Relaxed structures from a DFT study of Ge (Fd-3m) with Bi on 1.85% of the Ge sites (8.1×10²⁰ cm⁻³); periodic array of neutral dopants, at the undoped r2SCAN lattice

They can include metastable forms, forms that only their symmetry keeps from distorting, and reference structures, such as a clean host or a free molecule. Many lattices were held, and may come from another functional.

A doped cell (BiGe53), relaxed in r2SCAN on the undoped crystal's lattice:
{"group": "F-43m", "cell": {"a": 17.029}, "sites": [["Bi", "4c", 0.25, 0.25, 0.25], ["Ge", "4a", 0, 0, 0], ["Ge", "16e", 0.0832, 0.0832, 0.9168], ["Ge", "16e", 0.0835, 0.0835, 0.5835], ["Ge", "16e", 0.1591, 0.1591, 0.3409], ["Ge", "16e", 0.1666, 0.1666, 0.6666], ["Ge", "24f", 0, 0, 0.3337], ["Ge", "24g", 0.0838, 0.25, 0.75], ["Ge", "48h", 0.0006, 0.1669, 0.8331], ["Ge", "48h", 0.0817, 0.0817, 0.249]]}
